NbWB2 (P1)

NbWB2 was built from TiWB2 (Amm2) by replacing Ti by Nb, then rearranging the Nb and W atoms into a pattern of space group P1.

r2SCAN: meta-GGA DFT (VASP), gave the structure
PET-OMAD-S: machine-learned potential, relaxed for itself

Computing times, on virtual CPUs of a shared Intel Xeon server
Method | k-points | One run
r2SCAN (VASP) | 6×6×6 | not given
r2SCAN (GPAW) | 6×6×6 | 9.9 min on 8 CPUs
MS0 (VASP) | 6×6×6 | not given
PET-OMAD-S | n/a | under 1 s on 1 CPU
One run is the wall time to compute the 16-atom cell from scratch, at fixed geometry with those k-points, plus any analysis of its bands, orbitals and charges, which differs between methods.

The density of states is a broadened average over interpolated bands, and can be 20% or more from the value at the Fermi level itself. The k-mesh alone can make changes of about 3% in the density of states, so its trend here is hardly resolved.

Triclinic, P1 (No. 1), with a = 5.545 Å, b = 5.549 Å, c = 6.462 Å, α = 106.9°, β = 106.9°, γ = 101.3°
B (0.290, 0.707, 0.000), (0.291, 0.707, 0.499), (0.793, 0.210, 0.752), (0.790, 0.212, 0.249), (0.163, 0.340, 0.877), (0.161, 0.341, 0.375), (0.661, 0.836, 0.624), (0.662, 0.837, 0.124)
Nb (0.001, 0.004, 0.001), (0.996, 0.000, 0.499), (0.500, 0.499, 0.751), (0.456, 0.046, 0.375)
W (0.495, 0.506, 0.249), (0.459, 0.038, 0.874), (0.961, 0.543, 0.627), (0.955, 0.541, 0.124)

Property | r2SCAN | PET-OMAD-S
Formation energy (eV/atom) | −0.633 | −0.653
Volume per atom (Å³) | 10.83 | 10.70
Bulk modulus (GPa) | n/a | 273
Density of states within 0.4 eV of E_F (states/eV per atom) | 0.33 | n/a

It has no band gap in r2SCAN, and the states at the Fermi level are mainly W d and Nb d.

At 0 K, PET-OMAD-S finds no imaginary vibration at the zone centre.